Relaxed structures: MoWO6

The amount of H in MoWO6 was varied, by putting it in place of one O atom (next to 1 W) in cells of 64, 32 and 16 atoms. In each cell the atoms and the lattice relaxed.

H substituting for O (next to 1 W) in MoWO6 (P4mm), 8.33% H, relaxed in PBE (doubtful):
{"group": "I4mm", "cell": {"a": 7.531, "c": 8.134}, "sites": [["H", "2a", 0, 0, 0.5136], ["Mo", "4b", 0, 0.5, 0.286], ["O", "2a", 0, 0, 0.9945], ["O", "4b", 0, 0.5, 0.4973], ["O", "8d", 0, 0.2476, 0.2546], ["O", "8d", 0, 0.248, 0.7418], ["W", "2a", 0, 0, 0.2104], ["W", "2a", 0, 0, 0.7295]]}
